Relaxed structures: Ba3Zn2As4

In Ba3Zn2As4, every Zn atom was replaced by Cu or Cd. Each began in the structure of Ba3Zn2As4, and the atoms and the lattice relaxed within its symmetry.

Ba3Zn2As4 (C2/m), relaxed in PBE (VASP):
{"group": "C2/m", "cell": {"a": 17.068, "b": 4.521, "c": 7.322, "beta": 113.06}, "sites": [["As", "4i", 0.0109, 0.5, 0.6801], ["As", "4i", 0.2057, 0, 0.1633], ["Ba", "2a", 0, 0, 0], ["Ba", "4i", 0.1443, 0, 0.5864], ["Zn", "4i", 0.1706, 0.5, 0.9619]]}

Ba3Cd2As4 (C2/m), held on the lattice of Ba3Zn2As4, relaxed in PBE (VASP):
{"group": "C2/m", "cell": {"a": 17.055, "b": 4.532, "c": 7.308, "beta": 113.04}, "sites": [["As", "4i", 0.0051, 0.5, 0.675], ["As", "4i", 0.208, 0, 0.1975], ["Ba", "2a", 0, 0, 0], ["Ba", "4i", 0.1425, 0, 0.5774], ["Cd", "4i", 0.1689, 0.5, 0.9712]]}
